Relaxed structures: Hf4TiVN4

In Hf4TiVN4, every Ti atom was replaced by Cr, Zr, Mo or Ru. Each began in the structure of Hf4TiVN4, and the atoms and the lattice relaxed within its symmetry.

Hf4VCrN4 (Cm), relaxed in PBEsol:
{"group": "Cm", "cell": {"a": 9.817, "b": 4.513, "c": 6.073, "beta": 115.87}, "sites": [["Cr", "2a", 0.1367, 0.5, 0.6018], ["Hf", "2a", 0.0273, 0, 0.2776], ["Hf", "2a", 0.1799, 0.5, 0.1098], ["Hf", "2a", 0.319, 0, 0.888], ["Hf", "2a", 0.472, 0.5, 0.723], ["N", "2a", 0.008, 0.5, 0.2514], ["N", "2a", 0.1707, 0, 0.0854], ["N", "2a", 0.3294, 0.5, 0.9141], ["N", "2a", 0.4926, 0, 0.7492], ["V", "2a", 0.3645, 0, 0.3996]]}

Hf4VCrN4 (Cm), relaxed in HSE06:
{"group": "Cm", "cell": {"a": 9.835, "b": 4.528, "c": 6.104, "beta": 115.88}, "sites": [["Cr", "2a", 0.1338, 0.5, 0.5976], ["Hf", "2a", 0.0314, 0, 0.2838], ["Hf", "2a", 0.1812, 0.5, 0.1139], ["Hf", "2a", 0.3162, 0, 0.8822], ["Hf", "2a", 0.4683, 0.5, 0.72], ["N", "2a", 0.005, 0.5, 0.2443], ["N", "2a", 0.1715, 0, 0.0835], ["N", "2a", 0.3311, 0.5, 0.9204], ["N", "2a", 0.4929, 0, 0.7513], ["V", "2a", 0.3686, 0, 0.403]]}

Hf4ZrVN4 (Cm), relaxed in PBEsol:
{"group": "Cm", "cell": {"a": 9.983, "b": 4.536, "c": 6.236, "beta": 111.73}, "sites": [["Hf", "2a", 0.0109, 0, 0.2551], ["Hf", "2a", 0.1682, 0.5, 0.0894], ["Hf", "2a", 0.3308, 0, 0.9131], ["Hf", "2a", 0.4892, 0.5, 0.7458], ["N", "2a", 0.1712, 0, 0.0941], ["N", "2a", 0.3361, 0.5, 0.9233], ["N", "2a", 0.4896, 0, 0.7469], ["N", "2a", 0.4977, 0, 0.2415], ["V", "2a", 0.354, 0, 0.401], ["Zr", "2a", 0.1523, 0.5, 0.5898]]}

Hf4ZrVN4 (Cm), relaxed in HSE06:
{"group": "Cm", "cell": {"a": 10.05, "b": 4.568, "c": 6.266, "beta": 112.27}, "sites": [["Hf", "2a", 0.0119, 0, 0.2562], ["Hf", "2a", 0.1698, 0.5, 0.0934], ["Hf", "2a", 0.3311, 0, 0.9139], ["Hf", "2a", 0.4863, 0.5, 0.7415], ["N", "2a", 0, 0.5, 0.2401], ["N", "2a", 0.1707, 0, 0.0915], ["N", "2a", 0.3355, 0.5, 0.9226], ["N", "2a", 0.4894, 0, 0.7509], ["V", "2a", 0.3564, 0, 0.3986], ["Zr", "2a", 0.1489, 0.5, 0.5913]]}

Hf4VMoN4 (Cm), relaxed in PBEsol:
{"group": "Cm", "cell": {"a": 9.839, "b": 4.517, "c": 6.168, "beta": 114.3}, "sites": [["Hf", "2a", 0.0243, 0, 0.2719], ["Hf", "2a", 0.1769, 0.5, 0.1048], ["Hf", "2a", 0.3206, 0, 0.8934], ["Hf", "2a", 0.4763, 0.5, 0.7283], ["Mo", "2a", 0.1432, 0.5, 0.5939], ["N", "2a", 0.1709, 0, 0.0872], ["N", "2a", 0.3356, 0.5, 0.926], ["N", "2a", 0.4914, 0, 0.7516], ["N", "2a", 0.4993, 0, 0.2386], ["V", "2a", 0.3616, 0, 0.4043]]}

Hf4VMoN4 (Cm), relaxed in HSE06:
{"group": "Cm", "cell": {"a": 9.879, "b": 4.54, "c": 6.198, "beta": 114.57}, "sites": [["Hf", "2a", 0.0277, 0, 0.2763], ["Hf", "2a", 0.1781, 0.5, 0.1079], ["Hf", "2a", 0.3182, 0, 0.8886], ["Hf", "2a", 0.4736, 0.5, 0.7249], ["Mo", "2a", 0.1401, 0.5, 0.5932], ["N", "2a", 0.1712, 0, 0.0859], ["N", "2a", 0.336, 0.5, 0.9286], ["N", "2a", 0.4909, 0, 0.7534], ["N", "2a", 0.4989, 0, 0.2349], ["V", "2a", 0.3654, 0, 0.4063]]}

Hf4VRuN4 (Cm), relaxed in PBEsol:
{"group": "Cm", "cell": {"a": 9.827, "b": 4.479, "c": 6.148, "beta": 115.09}, "sites": [["Hf", "2a", 0.0261, 0, 0.2764], ["Hf", "2a", 0.181, 0.5, 0.1138], ["Hf", "2a", 0.3168, 0, 0.8889], ["Hf", "2a", 0.4717, 0.5, 0.7218], ["N", "2a", 0.0004, 0.5, 0.2407], ["N", "2a", 0.1707, 0, 0.0859], ["N", "2a", 0.3361, 0.5, 0.9264], ["N", "2a", 0.4856, 0, 0.7488], ["Ru", "2a", 0.1493, 0.5, 0.5969], ["V", "2a", 0.3624, 0, 0.4003]]}

Hf4VRuN4 (Cm), relaxed in HSE06:
{"group": "Cm", "cell": {"a": 9.868, "b": 4.485, "c": 6.172, "beta": 115.03}, "sites": [["Hf", "2a", 0.0255, 0, 0.2765], ["Hf", "2a", 0.1825, 0.5, 0.1183], ["Hf", "2a", 0.3161, 0, 0.8854], ["Hf", "2a", 0.4705, 0.5, 0.7194], ["N", "2a", 0.1708, 0, 0.0862], ["N", "2a", 0.3361, 0.5, 0.9274], ["N", "2a", 0.486, 0, 0.7506], ["N", "2a", 0.4989, 0, 0.2389], ["Ru", "2a", 0.1498, 0.5, 0.5963], ["V", "2a", 0.3639, 0, 0.4009]]}
